Relaxed structures: Pr3InN

In Pr3InN, every Pr atom was replaced by Sc, La, Gd or Lu. Each began in the structure of Pr3InN, and the atoms and the lattice relaxed within its symmetry.

Lu3InN (Pm-3m), held on the lattice of Pr3InN, relaxed in PBEsol (VASP):
{"group": "Pm-3m", "cell": {"a": 4.851}, "sites": [["In", "1a", 0, 0, 0], ["Lu", "3c", 0, 0.5, 0.5], ["N", "1b", 0.5, 0.5, 0.5]]}
